Relaxed structures: Sr2PtNi3Sb4

One point defect at a time was put into Sr2PtNi3Sb4: Sb vacancy (site 1 of 3); Sb vacancy (site 2 of 3); Pt-on-Sb antisite (site 2 of 3). The perfect cell has 30 atoms. Its lattice was held, and the atoms relaxed.

Sr2PtNi3Sb4 (P-4m2), relaxed in r2SCAN:
{"group": "P-4m2", "cell": {"a": 4.549, "c": 10.275}, "sites": [["Ni", "1a", 0, 0, 0], ["Ni", "2g", 0, 0.5, 0.3817], ["Pt", "1b", 0.5, 0.5, 0], ["Sb", "1c", 0.5, 0.5, 0.5], ["Sb", "1d", 0, 0, 0.5], ["Sb", "2g", 0, 0.5, 0.1337], ["Sr", "2g", 0, 0.5, 0.7555]]}

Sr2PtNi3Sb4 (P-4m2), relaxed in PBEsol:
{"group": "P-4m2", "cell": {"a": 4.508, "c": 10.201}, "sites": [["Ni", "1a", 0, 0, 0], ["Ni", "2g", 0, 0.5, 0.3806], ["Pt", "1b", 0.5, 0.5, 0], ["Sb", "1c", 0.5, 0.5, 0.5], ["Sb", "1d", 0, 0, 0.5], ["Sb", "2g", 0, 0.5, 0.1345], ["Sr", "2g", 0, 0.5, 0.7553]]}

A neutral Sb vacancy (site 1 of 3) in Sr2PtNi3Sb4 (P-4m2), 30-atom cell, relaxed in r2SCAN:
{"group": "C222", "cell": {"a": 6.434, "b": 19.301, "c": 10.275}, "sites": [["Ni", "2a", 0, 0, 0], ["Ni", "4g", 0, 0.3305, 0], ["Ni", "4k", 0.25, 0.25, 0.3879], ["Ni", "8l", 0.2294, 0.0871, 0.6234], ["Pt", "2b", 0, 0.5, 0], ["Pt", "4g", 0, 0.1696, 0], ["Sb", "2d", 0, 0, 0.5], ["Sb", "4h", 0, 0.1697, 0.5], ["Sb", "4h", 0, 0.3421, 0.5], ["Sb", "4k", 0.25, 0.25, 0.1382], ["Sb", "8l", 0.2491, 0.0845, 0.8684], ["Sr", "4k", 0.25, 0.25, 0.7527], ["Sr", "8l", 0.2486, 0.4183, 0.2482]]}

A neutral Sb vacancy (site 1 of 3) in Sr2PtNi3Sb4 (P-4m2), 30-atom cell, relaxed in PBEsol:
{"group": "C222", "cell": {"a": 6.375, "b": 19.125, "c": 10.201}, "sites": [["Ni", "2a", 0, 0, 0], ["Ni", "4g", 0, 0.3303, 0], ["Ni", "4k", 0.25, 0.25, 0.3871], ["Ni", "8l", 0.2319, 0.0862, 0.6235], ["Pt", "2b", 0, 0.5, 0], ["Pt", "4g", 0, 0.1697, 0], ["Sb", "2d", 0, 0, 0.5], ["Sb", "4h", 0, 0.1693, 0.5], ["Sb", "4h", 0, 0.3416, 0.5], ["Sb", "4k", 0.25, 0.25, 0.1396], ["Sb", "8l", 0.2495, 0.0847, 0.8678], ["Sr", "4k", 0.25, 0.25, 0.7521], ["Sr", "8l", 0.2489, 0.4185, 0.2483]]}

A neutral Sb vacancy (site 2 of 3) in Sr2PtNi3Sb4 (P-4m2), 30-atom cell, relaxed in r2SCAN:
{"group": "C222", "cell": {"a": 6.434, "b": 19.301, "c": 10.275}, "sites": [["Ni", "2a", 0, 0, 0], ["Ni", "4g", 0, 0.3297, 0], ["Ni", "4k", 0.25, 0.25, 0.3881], ["Ni", "8l", 0.2294, 0.4128, 0.6234], ["Pt", "2b", 0, 0.5, 0], ["Pt", "4g", 0, 0.1693, 0], ["Sb", "2c", 0, 0.5, 0.5], ["Sb", "4h", 0, 0.1581, 0.5], ["Sb", "4h", 0, 0.3303, 0.5], ["Sb", "4k", 0.25, 0.25, 0.1383], ["Sb", "8l", 0.2497, 0.4155, 0.8683], ["Sr", "4k", 0.25, 0.25, 0.7526], ["Sr", "8l", 0.2485, 0.0816, 0.2484]]}

A neutral Sb vacancy (site 2 of 3) in Sr2PtNi3Sb4 (P-4m2), 30-atom cell, relaxed in PBEsol:
{"group": "C222", "cell": {"a": 6.375, "b": 19.125, "c": 10.201}, "sites": [["Ni", "2a", 0, 0, 0], ["Ni", "4g", 0, 0.3299, 0], ["Ni", "4k", 0.25, 0.25, 0.3871], ["Ni", "8l", 0.232, 0.4138, 0.6233], ["Pt", "2b", 0, 0.5, 0], ["Pt", "4g", 0, 0.1694, 0], ["Sb", "2c", 0, 0.5, 0.5], ["Sb", "4h", 0, 0.1585, 0.5], ["Sb", "4h", 0, 0.3307, 0.5], ["Sb", "4k", 0.25, 0.25, 0.1395], ["Sb", "8l", 0.2497, 0.4153, 0.8676], ["Sr", "4k", 0.25, 0.25, 0.752], ["Sr", "8l", 0.2484, 0.0815, 0.2485]]}

A neutral Pt-on-Sb antisite (site 2 of 3) in Sr2PtNi3Sb4 (P-4m2), 30-atom cell, relaxed in r2SCAN:
{"group": "C222", "cell": {"a": 6.434, "b": 19.301, "c": 10.275}, "sites": [["Ni", "2a", 0, 0, 0], ["Ni", "4g", 0, 0.3318, 0], ["Ni", "4k", 0.25, 0.25, 0.386], ["Ni", "8l", 0.246, 0.4182, 0.6161], ["Pt", "2b", 0, 0.5, 0], ["Pt", "2d", 0, 0, 0.5], ["Pt", "4g", 0, 0.1673, 0], ["Sb", "2c", 0, 0.5, 0.5], ["Sb", "4h", 0, 0.1606, 0.5], ["Sb", "4h", 0, 0.3321, 0.5], ["Sb", "4k", 0.25, 0.25, 0.1358], ["Sb", "8l", 0.2472, 0.4156, 0.8668], ["Sr", "4k", 0.25, 0.25, 0.7538], ["Sr", "8l", 0.2472, 0.0821, 0.2465]]}

A neutral Pt-on-Sb antisite (site 2 of 3) in Sr2PtNi3Sb4 (P-4m2), 30-atom cell, relaxed in PBEsol:
{"group": "C222", "cell": {"a": 6.375, "b": 19.125, "c": 10.201}, "sites": [["Ni", "2a", 0, 0, 0], ["Ni", "4g", 0, 0.3311, 0], ["Ni", "4k", 0.25, 0.25, 0.3853], ["Ni", "8l", 0.2464, 0.4183, 0.618], ["Pt", "2b", 0, 0.5, 0], ["Pt", "2d", 0, 0, 0.5], ["Pt", "4g", 0, 0.1679, 0], ["Sb", "2c", 0, 0.5, 0.5], ["Sb", "4h", 0, 0.1606, 0.5], ["Sb", "4h", 0, 0.3324, 0.5], ["Sb", "4k", 0.25, 0.25, 0.1376], ["Sb", "8l", 0.247, 0.4153, 0.8664], ["Sr", "4k", 0.25, 0.25, 0.7529], ["Sr", "8l", 0.2469, 0.0819, 0.2465]]}
